Relaxed structures: CaAuGa

In CaAuGa, every Ca atom was replaced by Sr, Cd or Ba. Each began in the structure of CaAuGa, and the atoms and the lattice relaxed within its symmetry.

CaAuGa (Pnma), relaxed in PBEsol (GPAW):
{"group": "Pnma", "cell": {"a": 7.222, "b": 4.532, "c": 7.65}, "sites": [["Au", "4c", 0.2052, 0.75, 0.5959], ["Ca", "4c", 0.0066, 0.25, 0.8026], ["Ga", "4c", 0.1771, 0.25, 0.4216]]}

SrAuGa (Pnma), relaxed in PBEsol (GPAW):
{"group": "Pnma", "cell": {"a": 7.572, "b": 4.694, "c": 7.764}, "sites": [["Au", "4c", 0.1981, 0.75, 0.5975], ["Ga", "4c", 0.1699, 0.25, 0.4219], ["Sr", "4c", 0.0085, 0.25, 0.807]]}

CdAuGa (Pnma), relaxed in PBEsol (GPAW):
{"group": "Pnma", "cell": {"a": 6.666, "b": 3.945, "c": 8.471}, "sites": [["Au", "4c", 0.2308, 0.75, 0.6468], ["Cd", "4c", 0.0444, 0.25, 0.8454], ["Ga", "4c", 0.1502, 0.25, 0.4451]]}

BaAuGa (Pnma), relaxed in r2SCAN (VASP):
{"group": "Pnma", "cell": {"a": 7.932, "b": 5.029, "c": 7.787}, "sites": [["Au", "4c", 0.1839, 0.75, 0.6101], ["Ba", "4c", 0.0167, 0.25, 0.8205], ["Ga", "4c", 0.1561, 0.25, 0.4182]]}

BaAuGa (Pnma), relaxed in PBEsol (GPAW):
{"group": "Pnma", "cell": {"a": 7.91, "b": 4.913, "c": 7.722}, "sites": [["Au", "4c", 0.1843, 0.75, 0.6052], ["Ba", "4c", 0.0126, 0.25, 0.8202], ["Ga", "4c", 0.159, 0.25, 0.4202]]}

BaAuGa (Pnma), held on the lattice of CaAuGa, relaxed in r2SCAN (VASP):
{"group": "Pnma", "cell": {"a": 7.305, "b": 4.546, "c": 7.676}, "sites": [["Au", "4c", 0.1963, 0.75, 0.6164], ["Ba", "4c", 0.0154, 0.25, 0.8287], ["Ga", "4c", 0.1525, 0.25, 0.4321]]}

BaAuGa (Pnma), held on the lattice of CaAuGa, relaxed in PBEsol (GPAW):
{"group": "Pnma", "cell": {"a": 7.222, "b": 4.532, "c": 7.651}, "sites": [["Au", "4c", 0.1959, 0.75, 0.6103], ["Ba", "4c", 0.0123, 0.25, 0.8239], ["Ga", "4c", 0.1589, 0.25, 0.4289]]}
